Relaxed structures: Hf2NbSb

In Hf2NbSb, every Nb atom was replaced by Ti, Mo or W. Each began in the structure of Hf2NbSb, and the atoms and the lattice relaxed within its symmetry.

Hf2NbSb (P4/mmm), relaxed in rVV10 (VASP):
{"group": "P4/mmm", "cell": {"a": 3.672, "c": 6.326}, "sites": [["Hf", "2g", 0, 0, 0.2433], ["Nb", "1c", 0.5, 0.5, 0], ["Sb", "1d", 0.5, 0.5, 0.5]]}

Hf2NbSb (P4/mmm), relaxed in MS1 (VASP):
{"group": "P4/mmm", "cell": {"a": 3.616, "c": 6.192}, "sites": [["Hf", "2g", 0, 0, 0.2441], ["Nb", "1c", 0.5, 0.5, 0], ["Sb", "1d", 0.5, 0.5, 0.5]]}

Hf2NbSb (P4/mmm), relaxed in TPSS (VASP):
{"group": "P4/mmm", "cell": {"a": 3.621, "c": 6.228}, "sites": [["Hf", "2g", 0, 0, 0.244], ["Nb", "1c", 0.5, 0.5, 0], ["Sb", "1d", 0.5, 0.5, 0.5]]}

Hf2TiSb (P4/mmm), spin-polarized, relaxed in PBEsol (our DFT code):
{"group": "P4/mmm", "cell": {"a": 3.604, "c": 6.143}, "sites": [["Hf", "2g", 0, 0, 0.2468], ["Sb", "1d", 0.5, 0.5, 0.5], ["Ti", "1c", 0.5, 0.5, 0]]}

Hf2TiSb (P4/mmm), spin-polarized, relaxed in rVV10 (VASP):
{"group": "P4/mmm", "cell": {"a": 3.666, "c": 6.28}, "sites": [["Hf", "2g", 0, 0, 0.245], ["Sb", "1d", 0.5, 0.5, 0.5], ["Ti", "1c", 0.5, 0.5, 0]]}

Hf2TiSb (P4/mmm), spin-polarized, relaxed in MS1 (VASP):
{"group": "P4/mmm", "cell": {"a": 3.644, "c": 6.138}, "sites": [["Hf", "2g", 0, 0, 0.2486], ["Sb", "1d", 0.5, 0.5, 0.5], ["Ti", "1c", 0.5, 0.5, 0]]}

Hf2TiSb (P4/mmm), spin-polarized, relaxed in TPSS (VASP):
{"group": "P4/mmm", "cell": {"a": 3.62, "c": 6.192}, "sites": [["Hf", "2g", 0, 0, 0.2467], ["Sb", "1d", 0.5, 0.5, 0.5], ["Ti", "1c", 0.5, 0.5, 0]]}

Hf2MoSb (P4/mmm), relaxed in PBEsol (our DFT code):
{"group": "P4/mmm", "cell": {"a": 3.556, "c": 6.108}, "sites": [["Hf", "2g", 0, 0, 0.2389], ["Mo", "1c", 0.5, 0.5, 0], ["Sb", "1d", 0.5, 0.5, 0.5]]}

Hf2MoSb (P4/mmm), relaxed in rVV10 (VASP):
{"group": "P4/mmm", "cell": {"a": 3.619, "c": 6.264}, "sites": [["Hf", "2g", 0, 0, 0.2378], ["Mo", "1c", 0.5, 0.5, 0], ["Sb", "1d", 0.5, 0.5, 0.5]]}

Hf2MoSb (P4/mmm), relaxed in MS1 (VASP):
{"group": "P4/mmm", "cell": {"a": 3.575, "c": 6.092}, "sites": [["Hf", "2g", 0, 0, 0.239], ["Mo", "1c", 0.5, 0.5, 0], ["Sb", "1d", 0.5, 0.5, 0.5]]}

Hf2MoSb (P4/mmm), relaxed in TPSS (VASP):
{"group": "P4/mmm", "cell": {"a": 3.575, "c": 6.143}, "sites": [["Hf", "2g", 0, 0, 0.2388], ["Mo", "1c", 0.5, 0.5, 0], ["Sb", "1d", 0.5, 0.5, 0.5]]}

Hf2WSb (P4/mmm), relaxed in PBEsol (our DFT code):
{"group": "P4/mmm", "cell": {"a": 3.551, "c": 6.138}, "sites": [["Hf", "2g", 0, 0, 0.2395], ["Sb", "1d", 0.5, 0.5, 0.5], ["W", "1c", 0.5, 0.5, 0]]}

Hf2WSb (P4/mmm), relaxed in rVV10 (VASP):
{"group": "P4/mmm", "cell": {"a": 3.612, "c": 6.294}, "sites": [["Hf", "2g", 0, 0, 0.2383], ["Sb", "1d", 0.5, 0.5, 0.5], ["W", "1c", 0.5, 0.5, 0]]}

Hf2WSb (P4/mmm), relaxed in MS1 (VASP):
{"group": "P4/mmm", "cell": {"a": 3.559, "c": 6.127}, "sites": [["Hf", "2g", 0, 0, 0.2388], ["Sb", "1d", 0.5, 0.5, 0.5], ["W", "1c", 0.5, 0.5, 0]]}

Hf2WSb (P4/mmm), relaxed in TPSS (VASP):
{"group": "P4/mmm", "cell": {"a": 3.568, "c": 6.175}, "sites": [["Hf", "2g", 0, 0, 0.2394], ["Sb", "1d", 0.5, 0.5, 0.5], ["W", "1c", 0.5, 0.5, 0]]}
